Relaxed structures: YNb2Ru3

One point defect at a time was put into YNb2Ru3: Ru-on-Nb antisite; Nb interstitial. The perfect cell has 24 atoms. Its lattice was held, and the atoms relaxed.

YNb2Ru3 (P4/mmm), relaxed in r2SCAN+D3(BJ):
{"group": "P4/mmm", "cell": {"a": 3.149, "c": 10.273}, "sites": [["Nb", "2g", 0, 0, 0.3406], ["Ru", "1d", 0.5, 0.5, 0.5], ["Ru", "2h", 0.5, 0.5, 0.2034], ["Y", "1a", 0, 0, 0]]}

A neutral Ru-on-Nb antisite in YNb2Ru3 (P4/mmm), 24-atom cell, relaxed in r2SCAN:
{"group": "I4mm", "cell": {"a": 6.326, "c": 20.717}, "sites": [["Nb", "2a", 0, 0, 0.3187], ["Nb", "2a", 0, 0, 0.6677], ["Nb", "2a", 0, 0, 0.8334], ["Nb", "4b", 0, 0.5, 0.1711], ["Nb", "4b", 0, 0.5, 0.329], ["Ru", "2a", 0, 0, 0.178], ["Ru", "8c", 0.2402, 0.2402, 0.75], ["Ru", "8c", 0.2472, 0.2472, 0.6032], ["Ru", "8c", 0.2492, 0.2492, 0.397], ["Y", "2a", 0, 0, 0.0035], ["Y", "2a", 0, 0, 0.4948], ["Y", "4b", 0, 0.5, 0.0015]]}

A neutral Ru-on-Nb antisite in YNb2Ru3 (P4/mmm), 24-atom cell, relaxed in PBEsol:
{"group": "I4mm", "cell": {"a": 6.286, "c": 20.33}, "sites": [["Nb", "2a", 0, 0, 0.3174], ["Nb", "2a", 0, 0, 0.6673], ["Nb", "2a", 0, 0, 0.8349], ["Nb", "4b", 0, 0.5, 0.1711], ["Nb", "4b", 0, 0.5, 0.3287], ["Ru", "2a", 0, 0, 0.1793], ["Ru", "8c", 0.2379, 0.2379, 0.7497], ["Ru", "8c", 0.2467, 0.2467, 0.6011], ["Ru", "8c", 0.2492, 0.2492, 0.3991], ["Y", "2a", 0, 0, 0.0052], ["Y", "2a", 0, 0, 0.4948], ["Y", "4b", 0, 0.5, 0.001]]}

A neutral Ru-on-Nb antisite in YNb2Ru3 (P4/mmm), 24-atom cell, relaxed in r2SCAN+D3(BJ):
{"group": "I4mm", "cell": {"a": 6.299, "c": 20.547}, "sites": [["Nb", "2a", 0, 0, 0.3185], ["Nb", "2a", 0, 0, 0.6675], ["Nb", "2a", 0, 0, 0.8339], ["Nb", "4b", 0, 0.5, 0.171], ["Nb", "4b", 0, 0.5, 0.329], ["Ru", "2a", 0, 0, 0.1781], ["Ru", "8c", 0.2396, 0.2396, 0.75], ["Ru", "8c", 0.2471, 0.2471, 0.6021], ["Ru", "8c", 0.2492, 0.2492, 0.398], ["Y", "2a", 0, 0, 0.004], ["Y", "2a", 0, 0, 0.495], ["Y", "4b", 0, 0.5, 0.0013]]}

A neutral Nb interstitial in YNb2Ru3 (P4/mmm), 24-atom cell, relaxed in r2SCAN:
25
Lattice="0 6.3257 0 -6.3257 0 0 3.1629 3.1629 10.3585" pbc="T T T"
Y -3.266 0.063 0.024
Y -0.372 6.389 0.76
Ru -4.756 1.667 2.109
Ru -4.756 4.786 2.109
Ru -1.683 1.725 2.205
Ru -1.683 4.727 2.205
Nb -3.189 3.226 3.489
Nb 0.017 3.226 3.511
Nb -3.176 6.389 3.521
Nb 0.026 6.389 3.659
Ru -1.491 1.611 5.113
Ru -4.729 1.653 5.101
Ru -4.729 4.799 5.101
Ru -1.491 4.841 5.113
Nb -3.103 3.226 6.454
Nb -3.078 6.389 6.714
Nb 0.236 6.389 6.726
Nb 0.076 3.226 6.812
Ru -1.309 5.007 8
Ru -1.309 7.771 8
Ru 1.701 4.82 8.21
Ru 1.701 7.958 8.21
Nb -2.605 3.226 8.858
Y -3.027 6.389 10.266
Y 0.134 6.389 10.306

A neutral Nb interstitial in YNb2Ru3 (P4/mmm), 24-atom cell, relaxed in PBEsol:
25
Lattice="0 6.2863 0 -6.2863 0 0 3.1431 3.1431 10.1648" pbc="T T T"
Y -3.252 0.063 0.031
Y -0.44 6.349 0.729
Ru -4.734 1.658 2.015
Ru -4.734 4.754 2.015
Ru -1.679 1.741 2.144
Ru -1.679 4.671 2.144
Nb -3.18 3.206 3.444
Nb 0.023 3.206 3.447
Nb -3.161 6.349 3.449
Nb 0.026 6.349 3.567
Ru -1.483 1.6 5.018
Ru -4.697 1.656 4.999
Ru -4.697 4.756 4.999
Ru -1.483 4.812 5.018
Nb -3.088 3.206 6.366
Nb -3.059 6.349 6.582
Nb 0.256 6.349 6.575
Nb 0.08 3.206 6.688
Ru -1.281 4.992 7.875
Ru -1.281 7.706 7.875
Ru 1.687 4.779 8.091
Ru 1.687 7.919 8.091
Nb -2.521 3.206 8.76
Y -3.012 6.349 10.066
Y 0.132 6.349 10.111

A neutral Nb interstitial in YNb2Ru3 (P4/mmm), 24-atom cell, relaxed in r2SCAN+D3(BJ):
25
Lattice="0 6.2985 0 -6.2985 0 0 3.1493 3.1493 10.2735" pbc="T T T"
Y -3.253 0.063 0.029
Y -0.413 6.362 0.733
Ru -4.743 1.659 2.064
Ru -4.743 4.766 2.064
Ru -1.678 1.726 2.179
Ru -1.678 4.699 2.179
Nb -3.18 3.212 3.469
Nb 0.02 3.212 3.482
Nb -3.167 6.362 3.488
Nb 0.025 6.362 3.614
Ru -4.707 1.65 5.057
Ru -1.486 1.604 5.072
Ru -4.707 4.775 5.057
Ru -1.486 4.82 5.072
Nb -3.091 3.212 6.42
Nb -3.062 6.362 6.659
Nb 0.242 6.362 6.662
Nb 0.08 3.212 6.76
Ru -1.293 4.99 7.947
Ru -1.293 7.733 7.947
Ru 1.695 4.798 8.157
Ru 1.695 7.925 8.157
Nb -2.555 3.212 8.823
Y -3.018 6.362 10.181
Y 0.13 6.362 10.221
